Relaxed structures: SrCu2O3

Films of SrCu2O3 with (100) faces were cut to different thicknesses. Each has the bulk's composition, and bare surfaces. Indices refer to the conventional cell of the ordered crystal (Cmmm). The in-plane lattice was held at the bulk's, and all atoms relaxed.

The (100) surface of SrCu2O3 (Cmmm), 3.9 Å film, relaxed in r2SCAN:
12
Lattice="11.4781 0 0 0 3.5118 0 0 0 14.9555" pbc="T T F"
O 3.686 0 6.344
O 7.792 0 6.344
Sr 5.739 1.756 6.455
Cu 1.894 0 6.682
Cu 9.584 0 6.682
O 0 0 6.838
O 5.739 0 8.117
Cu 3.845 0 8.273
Cu 7.633 0 8.273
Sr 0 1.756 8.5
O 2.053 0 8.612
O 9.425 0 8.612

The (100) surface of SrCu2O3 (Cmmm), 5.9 Å film, relaxed in r2SCAN:
18
Lattice="11.4781 0 0 0 3.5118 0 0 0 16.911" pbc="T T F"
O 0 0 6.45
Cu 1.858 0 6.53
Cu 9.62 0 6.53
O 3.758 0 6.559
O 7.72 0 6.559
Sr 5.739 1.756 6.564
O 1.882 0 8.455
Cu 3.801 0 8.455
O 5.739 0 8.455
Cu 7.677 0 8.455
O 9.596 0 8.455
Sr 0 1.756 8.455
Sr 5.739 1.756 10.347
Cu 1.858 0 10.381
O 3.758 0 10.352
O 7.72 0 10.352
Cu 9.62 0 10.381
O 0 0 10.461

The (100) surface of SrCu2O3 (Cmmm), 7.8 Å film, relaxed in r2SCAN:
24
Lattice="11.4781 0 0 0 3.5118 0 0 0 18.8665" pbc="T T F"
Cu 1.869 0 6.446
Cu 9.609 0 6.446
O 0 0 6.515
O 3.743 0 6.54
O 7.735 0 6.54
Sr 5.739 1.756 6.531
Sr 0 1.756 8.306
Cu 3.825 0 8.413
O 5.739 0 8.363
Cu 7.653 0 8.413
O 1.96 0 8.592
O 9.518 0 8.592
O 3.779 0 10.275
O 7.7 0 10.275
O 0 0 10.503
Cu 1.914 0 10.454
Cu 9.564 0 10.454
Sr 5.739 1.756 10.561
O 1.996 0 12.326
O 9.482 0 12.326
Sr 0 1.756 12.335
Cu 3.87 0 12.42
O 5.739 0 12.351
Cu 7.608 0 12.42

The (100) surface of SrCu2O3 (Cmmm), 9.8 Å film, relaxed in r2SCAN:
30
Lattice="11.4781 0 0 0 3.5118 0 0 0 20.8219" pbc="T T F"
Cu 1.873 0 6.441
Cu 9.605 0 6.441
O 0 0 6.498
O 3.76 0 6.543
O 7.718 0 6.543
Sr 5.739 1.756 6.534
Sr 0 1.756 8.32
Cu 3.816 0 8.432
O 5.739 0 8.413
Cu 7.662 0 8.432
O 1.95 0 8.559
O 9.528 0 8.559
O 0 0 10.411
Cu 1.875 0 10.411
O 3.771 0 10.411
O 7.707 0 10.411
Cu 9.603 0 10.411
Sr 5.739 1.756 10.411
O 1.95 0 12.263
O 9.528 0 12.263
Cu 3.816 0 12.39
O 5.739 0 12.409
Cu 7.662 0 12.39
Sr 0 1.756 12.502
O 0 0 14.324
O 3.76 0 14.279
O 7.718 0 14.279
Sr 5.739 1.756 14.288
Cu 1.873 0 14.381
Cu 9.605 0 14.381

The (100) surface of SrCu2O3 (Cmmm), 9.8 Å film, relaxed in PBEsol:
30
Lattice="11.433 0 0 0 3.492 0 0 0 20.8219" pbc="T T F"
Cu 1.859 0 6.433
Cu 9.574 0 6.433
O 0 0 6.483
O 3.73 0 6.541
O 7.703 0 6.541
Sr 5.716 1.746 6.563
Sr 0 1.746 8.332
Cu 3.797 0 8.431
O 5.716 0 8.406
Cu 7.636 0 8.431
O 1.931 0 8.566
O 9.502 0 8.566
O 0 0 10.411
Cu 1.867 0 10.411
O 3.759 0 10.411
O 7.674 0 10.411
Cu 9.566 0 10.411
Sr 5.716 1.746 10.411
O 1.931 0 12.256
O 9.502 0 12.256
Cu 3.797 0 12.391
O 5.716 0 12.416
Cu 7.636 0 12.391
Sr 0 1.746 12.49
O 0 0 14.339
O 3.73 0 14.281
O 7.703 0 14.281
Sr 5.716 1.746 14.259
Cu 1.859 0 14.389
Cu 9.574 0 14.389
